Relaxed structures from a DFT study of Si on Cu's site in Cu2O (Pn-3m)

They can include metastable forms and reference structures, such as a clean host or a free molecule. Learned potentials proposed many of the starting structures, and made any amorphous part.

A periodic cell (Cu35O18Si, charge +1), relaxed in r2SCAN:
54
Lattice="0 -4.2466 -8.4931 -8.4931 0 4.2466 -4.2466 8.4931 0" pbc="T T T"
Si -4.544 3.923 -7.788
O -3.139 1.012 -7.346
Cu -4.33 -2.078 -6.331
Cu -2.061 -0.088 -6.335
Cu -4.215 2.054 -6.208
Cu -6.41 4.265 -6.242
O -0.942 -1.149 -5.314
O -5.361 -0.963 -5.281
O -9.572 3.139 -5.333
O -5.397 3.085 -5.111
Cu -6.495 -2.173 -4.471
Cu -2.077 -2.16 -4.275
Cu -8.528 4.236 -4.269
Cu -8.563 -0.085 -4.237
Cu -4.229 0.035 -4.224
Cu -10.552 2.018 -4.228
Cu -2.132 2.14 -4.238
Cu -6.472 2.048 -4.072
Cu -4.305 4.199 -4.133
O -7.59 -3.368 -3.54
O -7.432 5.301 -3.228
O -7.57 0.959 -3.084
O -3.106 1.013 -3.138
Cu -8.472 -2.18 -2.28
Cu -10.653 4.244 -2.297
Cu -6.406 -0.074 -2.108
Cu -8.604 2.103 -2.066
Cu -4.191 2.11 -2.111
Cu -6.363 4.292 -2.11
Cu -8.461 6.355 -2.137
Cu -4.109 6.534 -2.059
Cu -1.934 0.114 -2.027
O -5.273 -1.089 -1.077
O -5.265 3.223 -1.085
O -9.645 3.27 -1.082
O -4.996 7.705 -0.866
Cu -6.31 6.403 -0.173
Cu -8.512 4.31 -0.053
Cu -8.453 -0.018 0.019
Cu -4.251 -0.006 0.022
Cu -6.345 2.161 -0.035
Cu -2.256 2.159 0.016
Cu -4.223 4.251 0.042
Cu -10.614 6.354 -0.025
O -7.399 1.105 1.042
O -7.388 5.381 0.952
O -3.255 1.077 1.141
O -11.718 5.357 1.062
Cu -6.286 0.016 2.041
Cu -8.501 2.21 2.027
Cu -10.657 4.272 2.118
Cu -6.375 4.325 2.076
Cu -8.472 6.381 2.068
O -9.629 3.14 3.153

A periodic cell (Cu35O18Si, charge +2, atomic moments summing to 1 μB), relaxed in r2SCAN:
54
Lattice="0 -4.2466 -8.4931 -8.4931 0 4.2466 -4.2466 8.4931 0" pbc="T T T"
Si -4.548 3.939 -7.806
O -3.17 1.03 -7.353
Cu -4.316 -2.092 -6.362
Cu -2.083 -0.065 -6.335
Cu -4.231 2.113 -6.262
Cu -6.351 4.245 -6.288
O -0.965 -1.126 -5.309
O -5.364 -0.995 -5.303
O -9.576 3.143 -5.329
O -5.358 3.119 -5.12
Cu -6.494 -2.19 -4.457
Cu -2.078 -2.148 -4.258
Cu -8.522 4.224 -4.263
Cu -8.562 -0.081 -4.226
Cu -4.248 0.014 -4.236
Cu -10.59 2.059 -4.22
Cu -2.13 2.131 -4.241
Cu -6.422 2.042 -4.097
Cu -4.29 4.231 -4.111
O -7.605 -3.372 -3.497
O -3.127 1.009 -3.157
O -7.426 5.29 -3.229
O -7.535 0.963 -3.11
Cu -8.476 -2.163 -2.251
Cu -10.647 4.238 -2.278
Cu -6.395 -0.081 -2.123
Cu -8.575 2.089 -2.084
Cu -4.208 2.109 -2.131
Cu -6.356 4.277 -2.116
Cu -8.461 6.346 -2.142
Cu -1.957 0.12 -2.031
Cu -4.12 6.547 -2.047
O -5.269 -1.094 -1.083
O -9.632 3.241 -1.094
O -5.271 3.205 -1.083
O -5.017 7.715 -0.852
Cu -6.32 6.406 -0.155
Cu -8.521 4.304 -0.061
Cu -8.456 -0.008 0.023
Cu -4.247 -0.019 0.017
Cu -6.334 2.149 -0.009
Cu -2.205 2.112 0.024
Cu -4.239 4.25 0.034
Cu -10.605 6.361 -0.018
O -7.398 5.374 0.956
O -3.23 1.047 1.137
O -7.413 1.112 1.063
O -11.708 5.382 1.085
Cu -8.518 2.218 2.044
Cu -6.305 0.021 2.062
Cu -10.654 4.285 2.131
Cu -6.387 4.302 2.067
Cu -8.484 6.373 2.074
O -9.639 3.15 3.17

A periodic cell (Cu35O18Si, charge +1), relaxed in r2SCAN:
54
Lattice="0 -4.2466 -8.4931 -8.4931 0 4.2466 -4.2466 8.4931 0" pbc="T T T"
O -3.122 1.146 -7.391
Cu -2.099 0 -6.359
Cu -4.274 -2.145 -6.291
Cu -6.337 -0.079 -6.317
Cu -6.443 4.243 -6.264
Cu -4.245 2.066 -6.249
O -9.424 3.158 -5.364
O -1.051 -1.096 -5.303
O -5.34 -1.127 -5.171
O -5.329 3.167 -5.249
Cu -8.501 -0.039 -4.282
Cu -10.506 2.139 -4.255
Cu -2.142 -2.106 -4.215
Cu -4.224 -0.048 -4.16
Cu -6.388 2.093 -4.196
Cu -8.44 4.238 -4.237
Cu -4.266 4.27 -4.214
Cu -6.458 -2.119 -4.057
O -7.752 -3.436 -3.353
O -7.486 1.027 -3.169
O -3.104 1.012 -3.142
O -7.464 5.352 -3.133
Cu -8.658 -2.272 -2.179
Cu -10.807 4.161 -2.194
Cu -4.298 -2.099 -2.087
Cu -6.399 -0.033 -2.126
Cu -8.553 2.136 -2.139
Cu -4.144 2.165 -2.138
Cu -6.328 4.339 -2.107
Cu -2.07 0.057 -1.941
Cu -4.27 6.403 -1.932
O -9.629 3.238 -1.105
O -5.185 3.297 -1.121
O -5.331 -1.042 -1.01
O -5.162 7.643 -0.71
Cu -8.447 0.044 -0.106
Cu -6.281 2.196 -0.147
Cu -4.231 0.015 0.041
Cu -10.61 2.118 -0.004
Cu -2.201 2.232 0.01
Cu -8.499 4.217 -0.026
Cu -4.178 4.347 0.011
Cu -10.664 6.405 0.047
Cu -6.249 6.436 0.223
O -7.323 1.114 0.88
O -7.356 5.2 1.034
O -3.176 1.101 1.106
O -11.761 5.384 1.119
Cu -6.239 -0.039 1.975
Cu -8.482 2.116 2.01
Cu -10.643 4.29 2.113
Cu -8.38 6.306 2.102
O -9.569 3.173 3.116
Si -8.097 0.234 3.578

A periodic cell (Cu79O40Si, charge +1), relaxed in r2SCAN:
120
Lattice="4.2466 8.4931 8.4931 8.4931 -4.2466 8.4931 4.2466 8.4931 -8.4931" pbc="T T T"
Cu 6.336 6.415 -4.262
Cu 6.37 10.607 -4.305
O 5.309 5.344 -3.163
O 5.313 9.583 -3.212
Cu 6.396 4.27 -2.131
Cu 4.212 6.357 -2.075
Cu 8.517 6.368 -2.092
Cu 6.378 8.518 -2.149
Cu 8.497 10.644 -2.144
O 3.213 3.196 -1.054
O 7.423 7.451 -1.076
O 7.462 11.722 -1.066
Cu 2.044 2.027 -0.237
Cu 4.261 4.259 0.023
Cu 8.483 4.257 0.023
Cu 6.362 6.391 -0.001
Cu 10.495 6.397 0.035
Cu 8.479 8.494 0.018
Cu 6.388 10.638 -0.034
Cu 8.52 12.748 0.03
Cu 10.581 10.61 0.063
O 0.899 0.89 0.704
Si 12.431 3.952 0.715
O 5.288 1.064 1.007
O 5.326 9.569 1.019
O 5.33 5.316 1.085
O 9.489 5.31 1.14
O 9.543 9.517 1.125
O 9.576 13.766 1.135
Cu 2.115 0.01 1.931
Cu 12.744 6.338 1.942
Cu 4.229 2.11 2.081
Cu 8.529 2.145 2.077
Cu 6.399 4.25 2.141
Cu 4.268 6.379 2.147
Cu 10.643 8.447 2.147
Cu 6.37 8.525 2.118
Cu 8.485 10.631 2.145
Cu 8.437 6.391 2.183
Cu 10.648 12.707 2.184
Cu 10.584 4.27 2.268
Cu 8.518 14.839 2.261
O 3.11 -0.997 3.134
O 11.754 7.354 3.142
O 7.43 11.773 3.14
O 3.196 3.183 3.153
O 7.463 3.164 3.184
O 7.392 7.475 3.234
O 11.734 11.673 3.247
O 11.589 3.094 3.407
Cu 4.202 0.026 4.214
Cu 8.406 -0.048 4.248
Cu 6.367 2.116 4.23
Cu 4.229 4.256 4.245
Cu 10.664 6.336 4.23
Cu 12.772 8.45 4.225
Cu 6.383 10.679 4.188
Cu 8.487 12.812 4.233
Cu 8.516 4.235 4.253
Cu 6.331 6.397 4.287
Cu 4.267 8.524 4.269
Cu 8.489 8.523 4.274
Cu 10.646 10.62 4.284
Cu 12.789 12.734 4.316
Cu 10.505 2.068 4.444
Cu 12.683 4.195 4.381
O 5.286 1.062 5.284
O 5.242 5.341 5.34
O 9.572 5.313 5.31
O 9.588 9.549 5.333
O 13.807 9.549 5.293
O 5.358 9.61 5.283
O 9.395 0.977 5.411
O 13.86 13.78 5.386
Cu 8.488 -2.044 6.283
Cu 6.451 8.506 6.286
Cu 6.321 -0.015 6.367
Cu 10.575 -0.018 6.414
Cu 8.374 2.109 6.438
Cu 10.59 4.235 6.411
Cu 6.324 4.284 6.399
Cu 8.505 6.362 6.381
Cu 12.742 6.379 6.364
Cu 4.357 6.535 6.446
Cu 10.631 8.467 6.398
Cu 14.896 8.563 6.395
Cu 8.521 10.631 6.371
Cu 12.794 10.622 6.39
Cu 15.066 12.871 6.454
O 7.36 -1.12 7.425
O 7.392 7.397 7.428
O 11.708 11.689 7.42
O 7.361 3.221 7.494
O 11.633 3.163 7.492
O 11.687 7.406 7.467
O 16.247 11.983 7.641
Cu 14.904 10.66 8.281
Cu 8.432 -0.08 8.503
Cu 10.575 2.083 8.537
Cu 12.727 4.225 8.519
Cu 8.467 4.253 8.547
Cu 6.426 6.268 8.522
Cu 10.613 6.341 8.518
Cu 8.457 8.483 8.466
Cu 12.755 8.513 8.484
Cu 10.625 10.621 8.463
O 13.849 9.645 9.445
O 9.491 0.998 9.553
O 9.541 5.306 9.608
Cu 14.869 8.573 10.544
Cu 10.571 -0.052 10.598
Cu 8.459 6.391 10.636
Cu 12.736 6.373 10.568
Cu 10.578 8.479 10.569
Cu 8.487 2.077 10.659
Cu 10.614 4.238 10.655
O 11.631 7.401 11.623
O 11.704 3.195 11.712
Cu 10.614 6.35 12.748
Cu 10.643 2.133 12.765

A periodic cell (Cu35O18Si, charge +2, net moment 1 μB), relaxed in HSE06:
54
Lattice="0 -4.2466 -8.4931 -8.4931 0 4.2466 -4.2466 8.4931 0" pbc="T T T"
Si -4.538 3.95 -7.851
O -3.188 1.054 -7.357
Cu -4.292 -2.101 -6.354
Cu -2.092 -0.039 -6.332
Cu -4.25 2.126 -6.282
Cu -6.353 4.229 -6.294
O -0.982 -1.114 -5.308
O -5.354 -1.007 -5.307
O -9.571 3.149 -5.32
O -5.351 3.13 -5.143
Cu -6.49 -2.187 -4.438
Cu -2.077 -2.141 -4.252
Cu -8.511 4.224 -4.263
Cu -8.559 -0.066 -4.229
Cu -4.247 0.008 -4.236
Cu -10.596 2.071 -4.22
Cu -2.132 2.13 -4.24
Cu -6.428 2.046 -4.12
Cu -4.279 4.245 -4.132
O -7.618 -3.38 -3.473
O -3.14 1.018 -3.163
O -7.418 5.288 -3.227
O -7.528 0.97 -3.115
Cu -10.636 4.239 -2.258
Cu -8.478 -2.146 -2.237
Cu -8.462 6.344 -2.154
Cu -6.396 -0.073 -2.118
Cu -8.564 2.098 -2.086
Cu -4.215 2.111 -2.125
Cu -6.352 4.267 -2.122
Cu -1.972 0.12 -2.042
Cu -4.118 6.535 -2.047
O -5.268 -1.096 -1.089
O -9.625 3.232 -1.086
O -5.273 3.207 -1.079
O -5.035 7.702 -0.851
Cu -6.342 6.388 -0.15
Cu -8.457 -0.005 0.015
Cu -4.243 -0.021 0.01
Cu -6.339 2.146 -0.015
Cu -2.192 2.118 0.033
Cu -8.519 4.292 -0.049
Cu -4.241 4.252 0.03
Cu -10.607 6.368 -0.019
O -7.408 5.363 0.975
O -3.205 1.031 1.134
O -7.41 1.103 1.059
O -11.698 5.378 1.084
Cu -6.317 0.016 2.074
Cu -8.511 2.19 2.062
Cu -10.652 4.277 2.134
Cu -6.389 4.29 2.077
Cu -8.491 6.368 2.081
O -9.627 3.149 3.177

A periodic cell (Cu35O18Si, charge +1), relaxed in HSE06:
54
Lattice="0 -4.2466 -8.4931 -8.4931 0 4.2466 -4.2466 8.4931 0" pbc="T T T"
Si -4.529 3.944 -7.848
O -3.145 1.016 -7.354
Cu -4.309 -2.078 -6.334
Cu -2.063 -0.075 -6.333
Cu -4.227 2.053 -6.217
Cu -6.417 4.255 -6.242
O -0.954 -1.142 -5.308
O -5.352 -0.97 -5.291
O -9.571 3.141 -5.324
O -5.395 3.088 -5.107
Cu -6.48 -2.164 -4.455
Cu -2.076 -2.156 -4.262
Cu -8.516 4.228 -4.266
Cu -8.564 -0.072 -4.236
Cu -4.23 0.026 -4.218
Cu -10.568 2.032 -4.228
Cu -2.137 2.142 -4.237
Cu -6.467 2.04 -4.076
Cu -4.305 4.207 -4.145
O -7.59 -3.363 -3.529
O -7.433 5.301 -3.221
O -7.563 0.956 -3.085
O -3.119 1.023 -3.139
Cu -8.479 -2.177 -2.266
Cu -10.651 4.237 -2.282
Cu -6.405 -0.07 -2.102
Cu -8.589 2.105 -2.07
Cu -4.204 2.116 -2.108
Cu -6.359 4.283 -2.119
Cu -8.465 6.357 -2.144
Cu -4.108 6.518 -2.068
Cu -1.949 0.117 -2.038
O -5.271 -1.089 -1.077
O -5.271 3.227 -1.079
O -9.636 3.258 -1.081
O -5.004 7.697 -0.888
Cu -6.316 6.402 -0.154
Cu -8.513 4.3 -0.05
Cu -8.45 -0.013 0.009
Cu -4.253 -0.001 0.018
Cu -6.344 2.16 -0.031
Cu -2.233 2.157 0.021
Cu -4.221 4.252 0.035
Cu -10.614 6.361 -0.025
O -7.401 1.102 1.042
O -7.4 5.373 0.961
O -3.245 1.074 1.13
O -11.711 5.352 1.055
Cu -8.501 2.192 2.043
Cu -6.302 0.012 2.058
Cu -10.656 4.269 2.115
Cu -6.378 4.321 2.079
Cu -8.476 6.378 2.075
O -9.622 3.147 3.156

A periodic cell (Cu35O18Si, charge +2, net moment 1 μB), relaxed in DD-RSH-CAM:
54
Lattice="0 -4.2466 -8.4931 -8.4931 0 4.2466 -4.2466 8.4931 0" pbc="T T T"
Si -4.505 3.948 -7.899
O -3.19 1.034 -7.354
Cu -4.267 -2.114 -6.346
Cu -2.089 -0.056 -6.339
Cu -4.238 2.102 -6.274
Cu -6.366 4.233 -6.301
O -0.993 -1.111 -5.291
O -5.316 -1 -5.319
O -9.572 3.154 -5.302
O -5.353 3.126 -5.173
Cu -6.474 -2.164 -4.434
Cu -4.207 0.027 -4.281
Cu -8.496 4.224 -4.255
Cu -2.083 -2.142 -4.243
Cu -8.559 -0.045 -4.228
Cu -10.594 2.057 -4.217
Cu -2.144 2.167 -4.238
Cu -4.289 4.248 -4.153
Cu -6.455 2.073 -4.133
O -7.621 -3.366 -3.492
O -3.164 1.048 -3.178
O -7.419 5.297 -3.208
O -7.528 0.984 -3.115
Cu -8.489 -2.145 -2.23
Cu -10.636 4.261 -2.238
Cu -6.406 -0.058 -2.104
Cu -1.993 0.137 -2.053
Cu -8.559 2.105 -2.083
Cu -4.225 2.114 -2.115
Cu -6.35 4.26 -2.122
Cu -8.472 6.344 -2.15
Cu -4.117 6.512 -2.053
O -5.28 -1.102 -1.094
O -9.603 3.233 -1.082
O -5.287 3.197 -1.072
O -5.022 7.718 -0.884
Cu -6.351 6.381 -0.155
Cu -8.442 -0.013 0.006
Cu -4.261 -0.026 0.007
Cu -6.352 2.13 -0.012
Cu -2.19 2.12 0.027
Cu -4.225 4.234 0.015
Cu -8.526 4.294 -0.017
Cu -10.613 6.362 -0.02
O -7.412 5.359 1.01
O -3.209 1.023 1.12
O -7.417 1.089 1.072
O -11.693 5.356 1.077
Cu -6.326 -0.002 2.082
Cu -8.509 2.168 2.077
Cu -10.645 4.264 2.135
Cu -6.392 4.298 2.109
Cu -8.502 6.363 2.1
O -9.609 3.15 3.181

A periodic cell (Cu35O18Si, charge +1), relaxed in DD-RSH-CAM:
54
Lattice="0 -4.2466 -8.4931 -8.4931 0 4.2466 -4.2466 8.4931 0" pbc="T T T"
Si -4.521 3.963 -7.911
O -3.157 1.026 -7.367
Cu -4.291 -2.079 -6.349
Cu -2.08 -0.057 -6.333
Cu -4.247 2.041 -6.212
Cu -6.44 4.238 -6.23
O -0.977 -1.124 -5.301
O -5.34 -0.985 -5.304
O -9.568 3.154 -5.308
O -5.383 3.101 -5.112
Cu -6.468 -2.167 -4.445
Cu -8.503 4.234 -4.255
Cu -2.081 -2.138 -4.242
Cu -8.555 -0.06 -4.237
Cu -4.237 0.017 -4.22
Cu -10.579 2.054 -4.22
Cu -2.138 2.142 -4.241
Cu -4.293 4.216 -4.156
Cu -6.455 2.042 -4.094
O -7.603 -3.372 -3.529
O -7.429 5.31 -3.204
O -7.546 0.961 -3.095
O -3.138 1.037 -3.15
Cu -8.49 -2.166 -2.252
Cu -10.641 4.233 -2.269
Cu -4.227 -2.13 -2.147
Cu -6.401 -0.069 -2.109
Cu -1.962 0.125 -2.06
Cu -8.567 2.104 -2.072
Cu -4.22 2.122 -2.112
Cu -6.359 4.28 -2.116
Cu -4.1 6.508 -2.082
O -5.277 -1.09 -1.081
O -9.618 3.241 -1.077
O -5.279 3.227 -1.071
O -5.002 7.704 -0.909
Cu -6.327 6.4 -0.127
Cu -8.453 -0.005 -0.002
Cu -4.256 -0.003 0.009
Cu -2.211 2.144 0.021
Cu -6.349 2.158 -0.021
Cu -8.512 4.286 -0.036
Cu -4.224 4.256 0.027
Cu -10.611 6.351 -0.035
O -7.404 1.09 1.048
O -11.692 5.34 1.049
O -7.417 5.361 0.986
O -3.24 1.066 1.114
Cu -6.314 0.007 2.076
Cu -8.499 2.172 2.06
Cu -10.639 4.255 2.11
Cu -6.381 4.314 2.09
Cu -8.483 6.375 2.096
O -9.606 3.147 3.166
